TaHfWMo (P4mm)

This crystal was modelled from TaNbWMo (P4mm) by replacing Nb by Hf.

The geometry is from r2SCAN (our DFT code, 500 eV cutoff) under symmetry constraints. Values from the hybrid HSE06 (our DFT code) follow a separate relaxation.

Computing times, on virtual CPUs of a shared AMD EPYC server
Method | k-points | One run
r2SCAN (our DFT code) | 12×12×6 | 64 s on 1 CPU
SCAN+rVV10 (VASP) | 12×12×6 | not given
r2SCAN+SOC (our DFT code) | 12×12×6 | 2.5 min on 1 CPU
HSE06 (our DFT code) | 10×10×5 | 60 s on 4 CPUs
PBEsol+DMFT (w2dynamics) | 16×16×8 | not given
One run is the wall time to compute the 4-atom cell from scratch, at fixed geometry with those k-points, plus any analysis of its bands, orbitals and charges, which differs between methods. DMFT's k-points and times are for primitive cells, which can have fewer atoms, and one run covers its bands and all the iterations of its loop.

The plasma energy is the unscreened one, from the bands' slopes on the Fermi surface, which was sampled on a fine grid of its own, and not on the k-mesh. It is not the plasmon's energy, which is shifted by transitions between bands. Among metals that have been measured, Drude fits to optical data mostly come within 10% of such values for simple and noble metals. They are up to about 40% lower for transition metals and their compounds, and lower still for strongly correlated ones. The mean over directions is a root mean square. Spin-orbit coupling can matter with Hf, Ta and W: in tests on metals with 5d elements, it lowered the plasma energy by 5% typically and 17% at most. The resistivity is only the part that phonons cause in a perfect, ordered crystal, by the Boltzmann equation with harmonic phonons and no thermal expansion. In tests, half of 74 compounds measured 1.1 to 2 times r2SCAN's value, or 1.2 to 2.1 times PBEsol's, in part from their defects. A quarter measured more, carbides often several times as much, and a few about a third less than was computed. Spin-orbit coupling is left out, and can matter with Hf or Ta or W: in tests with Ta, W, Re, Ir and Pt, leaving it out put the resistivity 4 to 36% low. The mean over directions is the inverse of the mean conductivity, and is near a polycrystal's value. HSE06 tends to make a metal's bands too wide and its moments too large, so a GGA is often nearer to measurement.

Tetragonal, P4mm (No. 99), with a = 3.252 Å, c = 6.614 Å
Hf 1a (0, 0, 0.497)
Mo 1b (1/2, 1/2, 0.236)
Ta 1a (0, 0, 0.000)
W 1b (1/2, 1/2, 0.762)

Property | Method and value
Formation energy (eV/atom) | r2SCAN gives 0.003, HSE06 gives 0.053
Volume per atom (Å³) | r2SCAN gives 17.48, HSE06 gives 17.47
Resistivity from phonons at 300 K (mean over directions), in μΩ cm | r2SCAN gives 16.3
Drude plasma energy (mean over directions), in eV | r2SCAN gives 7.31

It has no band gap in r2SCAN. It has none in HSE06 either. Dynamical mean-field theory (PBEsol+DMFT in w2dynamics; U = 3.2 eV and J = 0.53 eV on Mo d) describes the paramagnet at 600 K. Such results depend on U and J. The paramagnet is a Fermi liquid. It has a mass enhancement of 1.1 and no large unscreened d moment.

At 0 K, r2SCAN finds no imaginary vibration in a supercell of 128 atoms.